Hexagonal V4PbC2As from first principles

V4PbC2As was derived from V4GaC2As (P-6m2) by replacing Ga by Pb.

Our DFT code relaxed the cell in r2SCAN, with our DFT code's soft PAW datasets, plane waves to 500 eV, Gaussian smearing of 0.1 eV. A copy was also relaxed with the hybrid HSE06 (our DFT code) and PBEsol (our DFT code).

Computing times, on virtual CPUs of a shared AMD EPYC server
Method | k-points | One run
r2SCAN (our DFT code) | 14×14×3 | 65 s on 1 CPU
r2SCAN (VASP) | 14×14×3 | not given
PBEsol (our DFT code) | 14×14×3 | 32 s on 1 CPU
r2SCAN-L (VASP) | 14×14×3 | not given
r2SCAN+rVV10 (VASP) | 14×14×3 | not given
HSE06 (our DFT code) | 11×11×3 | 32 s on 6 CPUs
PBEsol+DMFT (w2dynamics) | 18×18×4 | not given
One run is the wall time to compute the 8-atom cell from scratch, at fixed geometry with those k-points, plus any analysis of its bands, orbitals and charges, which differs between methods. DMFT's k-points and times are for primitive cells, which can have fewer atoms, and one run covers its bands and all the iterations of its loop.

The formation energy's elemental references include diamond-cubic C. HSE06 tends to make a metal's bands too wide and its moments too large, so a GGA is often nearer to measurement. The density of states is a broadened average over interpolated bands, and can be 20% or more from the value at the Fermi level itself.

Property | Method and value
Formation energy (eV/atom) | r2SCAN gives −0.461, HSE06 gives −0.466, PBEsol gives −0.443
Volume per atom (Å³) | r2SCAN gives 12.94, HSE06 gives 12.67, PBEsol gives 12.64
Bulk modulus (GPa) | r2SCAN gives 166, HSE06 gives 175, PBEsol gives 177
Density of states at E_F (states/eV per atom) | r2SCAN gives 0.69, HSE06 gives 0.49, PBEsol gives 0.68
Shear modulus (GPa) | r2SCAN gives 88, HSE06 gives 90, PBEsol gives 93
Debye temperature from elasticity (K) | r2SCAN gives 462, HSE06 gives 467, PBEsol gives 476

It has no band gap in r2SCAN, and the states at the Fermi level are mainly V d. It has none in HSE06 either. Dynamical mean-field theory (PBEsol+DMFT in w2dynamics; U = 4.9 eV and J = 0.64 eV on V d; a static U of 2 eV on As p) describes the paramagnet at 600 K. Such results depend on U and J, and some true Mott insulators stay metals. The paramagnet is a Fermi liquid. It has a mass enhancement of 1.3 and no large unscreened d moment.

At 0 K, PBEsol finds no imaginary vibration at the zone centre.

The crystal is hexagonal (P-6m2). Its primitive cell in POSCAR format:
V4PbC2As
1.0
3.1281 0 0
-1.5641 2.709 0
0 0 12.2157
C V Pb As
2 4 1 1
Direct
0.6667 0.3333 0.269
0.6667 0.3333 0.731
0 0 0.3558
0 0 0.6442
0.3333 0.6667 0.1918
0.3333 0.6667 0.8082
0 0 0
0.3333 0.6667 0.5